Trigonal MoNbN2 from first principles

MoNbN2 was derived from TaNbN2 (P321; itself made from TaN by substitution) by replacing Ta by Mo.

Quantum ESPRESSO relaxed the cell in PBEsol, with GBRV 1.5 ultrasoft PBEsol pseudopotentials, cutoffs of 50 Ry for the orbitals and 400 Ry for the density, and Gaussian smearing of 0.1 eV. A copy was also relaxed with the machine-learned potential MACE-MPA-0 and PBE (VASP).

Computing times, on virtual CPUs of a shared server
Method | k-points | One run
PBEsol (Quantum ESPRESSO) | 7×7×5 | 91 s on 6 CPUs
PBE (VASP) | 7×7×5 | not given
r2SCAN (VASP) | 7×7×5 | not given
MACE-MPA-0 | n/a | under 1 s on 1 CPU
One run is the wall time to compute the 12-atom cell from scratch, at fixed geometry with those k-points, plus any analysis of its bands, orbitals and charges, which differs between methods.

The density of states is a broadened average over interpolated bands, and can be 20% or more from the value at the Fermi level itself.

The crystal is trigonal (P321). Its primitive cell in extended XYZ format, in Å:
12
Lattice="4.4485 2.5684 0 -4.4485 2.5684 0 0 0 5.7244" pbc="T T T"
N 1.71 0.987 0
N 0 3.163 0
N -1.71 0.987 0
N 1.743 1.006 2.862
N 0 3.124 2.862
N -1.743 1.006 2.862
Nb 1.483 2.568 1.424
Nb 0 0 2.862
Nb -1.483 2.568 4.3
Mo 0 0 0
Mo -1.483 2.568 1.434
Mo 1.483 2.568 4.29

Property | PBEsol | MACE-MPA-0 | PBE
Formation energy (eV/atom) | −0.887 | −0.590 | −0.653
Volume per atom (Å³) | 10.90 | 11.13 | 11.34
Bulk modulus (GPa) | n/a | 314 | n/a
Density of states within 0.4 eV of E_F (states/eV per atom) | 0.53 | n/a | 0.56

It has no band gap in PBEsol, and the states at the Fermi level are mainly Mo d and Nb d.

At 0 K, MACE-MPA-0 finds it unstable, with imaginary vibration at the zone centre (down to 144i cm⁻¹).